Relaxed structures: Ti2CN

In Ti2CN, one Ti atom in 14 was replaced by V or Hf. All runs used one cell of 28 atoms, in which the atoms and the lattice relaxed.

V substituting for Ti in Ti2CN (R-3m), 1 in 14, relaxed in PBE (VASP):
{"group": "R3", "cell": {"a": 7.999, "c": 14.865}, "sites": [["C", "3a", 0, 0, 0.9286], ["C", "9b", 0.047, 0.2353, 0.5958], ["C", "9b", 0.1426, 0.7143, 0.9288], ["N", "3a", 0, 0, 0.4286], ["N", "9b", 0.0471, 0.2381, 0.0952], ["N", "9b", 0.1435, 0.7132, 0.4282], ["Ti", "3a", 0, 0, 0.1795], ["Ti", "9b", 0.0452, 0.2371, 0.846], ["Ti", "9b", 0.0488, 0.2395, 0.3449], ["Ti", "9b", 0.1413, 0.7144, 0.6783], ["Ti", "9b", 0.1432, 0.7147, 0.1797], ["V", "3a", 0, 0, 0.6724]]}

Hf substituting for Ti in Ti2CN (R-3m), 1 in 14, relaxed in PBE (VASP):
{"group": "R3", "cell": {"a": 8.072, "c": 14.979}, "sites": [["C", "3a", 0, 0, 0.3571], ["C", "9b", 0.0489, 0.2439, 0.0223], ["C", "9b", 0.143, 0.7139, 0.3571], ["Hf", "3a", 0, 0, 0.1085], ["N", "3a", 0, 0, 0.8567], ["N", "9b", 0.0478, 0.2375, 0.5238], ["N", "9b", 0.1391, 0.7159, 0.8586], ["Ti", "3a", 0, 0, 0.6076], ["Ti", "9b", 0.0451, 0.2349, 0.7726], ["Ti", "9b", 0.0494, 0.2404, 0.2756], ["Ti", "9b", 0.1419, 0.7146, 0.6072], ["Ti", "9b", 0.1445, 0.7129, 0.1061]]}
